K3Sc3TeSe5 (Cm)

K3Sc3TeSe5 was derived from KScS2 (R-3m) by replacing S by Se, then replacing 16.7% of the Se by Te in an ordered pattern.

How was it computed?
We optimised the atoms and lattice with plane-wave r2SCAN in our DFT code, keeping the symmetry. For comparison we relaxed it with the hybrid HSE06 (our DFT code) and PBEsol (our DFT code).

Computing times, on virtual CPUs of a shared AMD EPYC server
Method | k-points | One run
r2SCAN (our DFT code) | 4×4×3 | 97 s on 1 CPU
PBEsol (our DFT code) | 4×4×3 | 53 s on 1 CPU
r2SCAN+D3(BJ)-ATM (our DFT code) | 4×4×3 | 49 s on 1 CPU
TM (VASP) | 4×4×3 | not given
HSE06 (our DFT code) | 3×3×2 | 83 s on 2 CPUs
One run is the wall time to compute the 12-atom cell from scratch, at fixed geometry with those k-points, plus any analysis of its bands, orbitals and charges, which differs between methods. Semilocal runs correct the energies, forces and stresses of HSE06 (our DFT code) for a coarse k-mesh, and a single run's time leaves them out.

Spin-orbit coupling is left out of the properties listed below, though the crystal holds Te. The HSE06 k-mesh is coarse, which can put its gap about 0.05 eV off.

Where are the atoms?
The crystal is monoclinic (Cm). Its primitive cell in extended XYZ format, in Å:
12
Lattice="0.0004 -7.0115 -0.0012 -6.0724 -3.5054 0.0012 2.0265 -1.17 -7.6624" pbc="T T T"
Te -4.047 -4.675 -2.214
Se 0.003 -4.673 -2.386
Se -2.023 -8.183 -2.386
Se -4.037 -6.978 -5.333
Se 0.017 -7.021 -5.333
Se -2.047 -3.532 -5.333
K 1.934 -8.128 -7.629
K 0.094 -4.623 -7.614
K -2.021 -8.287 -7.614
Sc -1.954 -5.883 -3.877
Sc -4.047 -9.268 -3.876
Sc -0.069 -2.378 -3.876

What is known of its stability?
At 0 K, r2SCAN finds no imaginary vibration at the zone centre. Its r2SCAN energy of mixing from KScSe2 and KScTe2 in the R-3m structure is +11 meV/atom.

What does the calculation predict?
Property | r2SCAN | HSE06 | PBEsol
Band gap (eV) | 1.61 | 2.16 | 1.12
Formation energy (eV/atom) | −1.813 | −1.761 | −1.562
Volume per atom (Å³) | 27.18 | 27.23 | 26.27
Mean static permittivity | 13.9 | n/a | 15.6
Bulk modulus (GPa) | n/a | 41 | 41

In r2SCAN the gap is indirect; the valence edge is mainly Se p and Te p; the conduction edge is mainly Sc d.